Crystal record: CuGeF6 (R-3)

This crystal was built from CuSiF6 (R-3) by replacing Si by Ge.

How was it computed?
VASP relaxed the cell in r2SCAN, with PBE PAW potentials (F, Cu, Ge_d), a 520 eV cutoff, Gaussian smearing of 0.1 eV. A copy was also relaxed with PBEsol (Quantum ESPRESSO) and the machine-learned potential PET-OMat-S.

Computing times, on virtual CPUs of a shared AMD EPYC server
Method | k-points | One run
r2SCAN (VASP) | 10×10×10 | not given
r2SCAN (GPAW) | 10×10×10 | 9.7 min on 8 CPUs
PBEsol (Quantum ESPRESSO) | 10×10×10 | not given
OFR2 (VASP) | 10×10×10 | not given
PET-OMat-S | n/a | under 1 s on 1 CPU
PBEsol+DMFT (w2dynamics) | 8×8×8 | not given
One run is the wall time to compute the 8-atom cell from scratch, at fixed geometry with those k-points, plus any analysis of its bands, orbitals and charges, which differs between methods. DMFT's k-points and times are for primitive cells, which can have fewer atoms, and one run covers its bands and all the iterations of its loop.

A machine-learned potential finds that this structure, once disturbed, distorts and gains at least 15 meV per atom. r2SCAN often misses the gap of magnetic compounds like this one. The density of states is a broadened average over interpolated bands, and can be 20% or more from the value at the Fermi level itself. The spins were started parallel, and another order may lie lower.

Where are the atoms?
The crystal is trigonal (R-3). Its primitive cell in extended XYZ format, in Å:
8
Lattice="2.4644 1.4228 4.4239 -2.4644 1.4228 4.4239 0 -2.8457 4.4239" pbc="T T T"
F -0.627 -1.338 5.591
F 0.627 1.338 7.681
F -0.846 1.212 5.591
F 0.846 -1.212 7.681
F 1.472 0.126 5.591
F -1.472 -0.126 7.681
Ge 0 0 6.636
Cu 0 0 0

What does the calculation predict?
Property | r2SCAN | PBEsol | PET-OMat-S
Formation energy (eV/atom) | −2.311 | −2.065 | n/a
Spin moment per atom (μB) | 0.13 | 0.12 | n/a
Volume per atom (Å³) | 11.63 | 11.93 | 12.39
Density of states at E_F (states/eV per atom) | 0.58 | 0.56 | n/a

It has no band gap in r2SCAN, and the states at the Fermi level are mainly Cu d. Dynamical mean-field theory (PBEsol+DMFT in w2dynamics; U = 9.4 eV and J = 0.98 eV on Cu d; a static U of 12 eV on F p) describes the paramagnet at 600 K. Such results depend on U and J. The paramagnet is an insulator, but the Monte Carlo doesn't settle the size of its gap. It has unscreened d moments of up to 1.0 μB.

What is known of its stability?
At 0 K, PET-OMat-S finds it unstable, with imaginary vibration at the zone centre (down to 120i cm⁻¹).